Relaxed structures: CmS2

In CmS2, every Cm atom was replaced by Zr, Ce or Am. Each began in the structure of CmS2, and the atoms and the lattice relaxed within its symmetry.

CmS2 (P21/m), spin-polarized, relaxed in MS1 (VASP):
{"group": "P2_1/m", "cell": {"a": 3.917, "b": 3.895, "c": 8.004, "beta": 90.09}, "sites": [["Cm", "2e", 0.2475, 0.75, 0.7277], ["S", "2e", 0.2503, 0.25, 0], ["S", "2e", 0.2514, 0.75, 0.3672]]}

ZrS2 (Pmmn), relaxed in PBEsol (our DFT code):
{"group": "Pmmn", "origin": 2, "cell": {"a": 4.008, "b": 4.008, "c": 6.712}, "sites": [["S", "2a", 0.25, 0.25, 0.0004], ["S", "2b", 0.25, 0.75, 0.6282], ["Zr", "2b", 0.25, 0.75, 0.2416]]}

ZrS2 (started in Pmmn), relaxed in r2SCAN (our DFT code):
{"group": "P2_1/m", "cell": {"a": 4.087, "b": 4.086, "c": 6.724, "beta": 90.02}, "sites": [["S", "2e", 0.25, 0.25, 0], ["S", "2e", 0.2506, 0.75, 0.3743], ["Zr", "2e", 0.2503, 0.75, 0.7605]]}

CeS2 (P4/nmm), relaxed in PBEsol (our DFT code):
{"group": "P4/nmm", "origin": 2, "cell": {"a": 4.005, "c": 7.532}, "sites": [["Ce", "2c", 0.25, 0.25, 0.2615], ["S", "2a", 0.25, 0.75, 0], ["S", "2c", 0.25, 0.25, 0.6371]]}

AmS2 (P21/m), spin-polarized, not the ground state, relaxed in r2SCAN (our DFT code):
{"group": "P2_1/m", "cell": {"a": 3.932, "b": 3.909, "c": 8.09, "beta": 90.73}, "sites": [["Am", "2e", 0.2623, 0.75, 0.2797], ["S", "2e", 0.2407, 0.75, 0.6353], ["S", "2e", 0.2489, 0.25, 0.0004]]}

AmS2 (P21/m), spin-polarized, not the ground state, relaxed in MS1 (VASP):
{"group": "P2_1/m", "cell": {"a": 3.911, "b": 3.894, "c": 7.928, "beta": 90.83}, "sites": [["Am", "2e", 0.2396, 0.75, 0.7254], ["S", "2e", 0.2508, 0.25, 0.9999], ["S", "2e", 0.2574, 0.75, 0.3648]]}

ZrS2 (P21/m), held on the lattice of CmS2, relaxed in PBEsol (our DFT code):
{"group": "P2_1/m", "cell": {"a": 3.864, "b": 3.842, "c": 7.904, "beta": 90.19}, "sites": [["S", "2e", 0.2495, 0.75, 0.354], ["S", "2e", 0.25, 0.25, 0.0008], ["Zr", "2e", 0.2489, 0.75, 0.7703]]}

ZrS2 (P21/m), held on the lattice of CmS2, relaxed in r2SCAN (our DFT code):
{"group": "P2_1/m", "cell": {"a": 3.937, "b": 3.921, "c": 8.079, "beta": 90.02}, "sites": [["S", "2e", 0.2491, 0.75, 0.3373], ["S", "2e", 0.2501, 0.25, 0.0008], ["Zr", "2e", 0.2495, 0.75, 0.7888]]}
